Tetragonal La2ZnPbO6 from first principles

This crystal was built from La2CdGeO6 (P4/mmm; itself made from LaCoO3 by substitution) by replacing Cd by Zn, then replacing Ge by Pb.

Method
PBEsol: plane-wave DFT (VASP), gave the structure
MACE-MPA-0+D3(BJ): machine-learned potential, relaxed for itself
r2SCAN: meta-GGA DFT (VASP), at the PBEsol geometry

Computing times, on virtual CPUs of a shared server
Method | k-points | One run
PBEsol (VASP) | 6×6×3 | 2.3 min on 1 CPU
r2SCAN (VASP) | 6×6×3 | 14 min on 1 CPU
MACE-MPA-0+D3(BJ) | n/a | under 1 s on 1 CPU
One run is the wall time to compute the 10-atom cell from scratch, at fixed geometry with those k-points, plus any analysis of its bands, orbitals and charges, which differs between methods.

A machine-learned potential finds that this structure, once disturbed, distorts and gains at least 263 meV per atom. Spin-orbit coupling is left out of the properties listed below, though the crystal holds Pb.

Structure
The crystal is tetragonal (P4/mmm). Its primitive cell in POSCAR format:
La2ZnPbO6
1.0
4.0689 0 0
0 4.0689 0
0 0 8.2352
O Pb Zn La
6 1 1 2
Direct
0 0 0.2568
0.5 0 0
0 0.5 0
0 0 0.7432
0.5 0 0.5
0 0.5 0.5
0 0 0
0 0 0.5
0.5 0.5 0.2878
0.5 0.5 0.7122

La has 8 O at 2.68 to 2.89 Å; Zn has 6 O at 2.00 to 2.03 Å; Pb has 6 O at 2.03 to 2.12 Å.

Properties
Method | Band gap (eV) | Formation energy (eV/atom) | Volume per atom (Å³)
PBEsol | 0.12 | −2.094 | 13.63
MACE-MPA-0+D3(BJ) | n/a | −2.223 | 13.82
r2SCAN | 0.53 | n/a | n/a

Stability
At 0 K, MACE-MPA-0+D3(BJ) finds it unstable, with imaginary vibration at the zone centre (down to 202i cm⁻¹).